Relaxed structures: Mg4ZnO5

One point defect at a time was put into Mg4ZnO5: O vacancy (site 3 of 3); Zn vacancy; Mg-on-Zn antisite. The perfect cell has 40 atoms. Its lattice was held, and the atoms relaxed.

A neutral O vacancy (site 3 of 3) in Mg4ZnO5 (R-3m), 40-atom cell, relaxed in PBEsol (VASP):
{"group": "R3m", "cell": {"a": 5.977, "c": 36.518}, "sites": [["Mg", "3a", 0, 0, 0.1008], ["Mg", "3a", 0, 0, 0.3], ["Mg", "3a", 0, 0, 0.6999], ["Mg", "3a", 0, 0, 0.9006], ["Mg", "9b", 0.0005, 0.5002, 0.6996], ["Mg", "9b", 0.0014, 0.5007, 0.2998], ["Mg", "9b", 0.0031, 0.5016, 0.8998], ["Mg", "9b", 0.0082, 0.5041, 0.0993], ["O", "3a", 0, 0, 0.0005], ["O", "3a", 0, 0, 0.1996], ["O", "3a", 0, 0, 0.3993], ["O", "3a", 0, 0, 0.6007], ["O", "9b", 0.0022, 0.5011, 0.4005], ["O", "9b", 0.0028, 0.5014, 0.2022], ["O", "9b", 0.1668, 0.3336, 0.3337], ["O", "9b", 0.167, 0.3339, 0.9339], ["O", "9b", 0.1681, 0.3362, 0.1319], ["Zn", "3a", 0, 0, 0.501], ["Zn", "9b", 0.0226, 0.5113, 0.4987]]}

A neutral Mg-on-Zn antisite in Mg4ZnO5 (R-3m), 40-atom cell, relaxed in PBEsol (VASP):
{"group": "R-3m", "cell": {"a": 5.977, "c": 36.518}, "sites": [["Mg", "3b", 0, 0, 0.5], ["Mg", "6c", 0, 0, 0.1003], ["Mg", "6c", 0, 0, 0.3001], ["Mg", "18h", 0.0003, 0.5001, 0.6999], ["Mg", "18h", 0.0003, 0.5002, 0.9004], ["O", "3a", 0, 0, 0], ["O", "6c", 0, 0, 0.2012], ["O", "6c", 0, 0, 0.3997], ["O", "9e", 0, 0.5, 0], ["O", "18h", 0.0002, 0.5001, 0.6001], ["O", "18h", 0.0037, 0.5019, 0.2008], ["Zn", "9d", 0, 0.5, 0.5]]}
